Relaxed structures: WAlN2

In WAlN2, every W atom was replaced by Nb or Mo. Each began in the structure of WAlN2, and the atoms and the lattice relaxed within its symmetry.

WAlN2 (P3m1), relaxed in PBE (VASP):
{"group": "P3m1", "cell": {"a": 2.996, "c": 5.805}, "sites": [["Al", "1b", "1/3", "2/3", 0.3739], ["N", "1b", "1/3", "2/3", 0.0493], ["N", "1c", "2/3", "1/3", 0.4875], ["W", "1c", "2/3", "1/3", 0.8393]]}

WAlN2 (P3m1), relaxed in rSCAN (VASP):
{"group": "P3m1", "cell": {"a": 2.969, "c": 5.763}, "sites": [["Al", "1b", "1/3", "2/3", 0.3739], ["N", "1b", "1/3", "2/3", 0.0503], ["N", "1c", "2/3", "1/3", 0.4867], ["W", "1c", "2/3", "1/3", 0.8391]]}

NbAlN2 (P3m1), relaxed in PBE (VASP):
{"group": "P3m1", "cell": {"a": 3.162, "c": 5.602}, "sites": [["Al", "1b", "1/3", "2/3", 0.38], ["N", "1b", "1/3", "2/3", 0.0336], ["N", "1c", "2/3", "1/3", 0.4761], ["Nb", "1c", "2/3", "1/3", 0.8603]]}

MoAlN2 (P3m1), relaxed in PBE (VASP):
{"group": "P3m1", "cell": {"a": 3.018, "c": 5.747}, "sites": [["Al", "1b", "1/3", "2/3", 0.3754], ["Mo", "1c", "2/3", "1/3", 0.8457], ["N", "1b", "1/3", "2/3", 0.0439], ["N", "1c", "2/3", "1/3", 0.4851]]}

MoAlN2 (P3m1), relaxed in rSCAN (VASP):
{"group": "P3m1", "cell": {"a": 2.99, "c": 5.725}, "sites": [["Al", "1b", "1/3", "2/3", 0.3748], ["Mo", "1c", "2/3", "1/3", 0.8438], ["N", "1b", "1/3", "2/3", 0.0465], ["N", "1c", "2/3", "1/3", 0.4849]]}

MoAlN2 (P3m1), relaxed in AM05 (SIESTA):
{"group": "P3m1", "cell": {"a": 2.99, "c": 5.729}, "sites": [["Al", "1b", "1/3", "2/3", 0.3739], ["Mo", "1c", "2/3", "1/3", 0.8446], ["N", "1b", "1/3", "2/3", 0.0433], ["N", "1c", "2/3", "1/3", 0.4883]]}

NbAlN2 (P3m1), held on the lattice of WAlN2, relaxed in PBE (VASP):
{"group": "P3m1", "cell": {"a": 2.996, "c": 5.805}, "sites": [["Al", "1b", "1/3", "2/3", 0.3698], ["N", "1b", "1/3", "2/3", 0.0487], ["N", "1c", "2/3", "1/3", 0.4881], ["Nb", "1c", "2/3", "1/3", 0.8433]]}
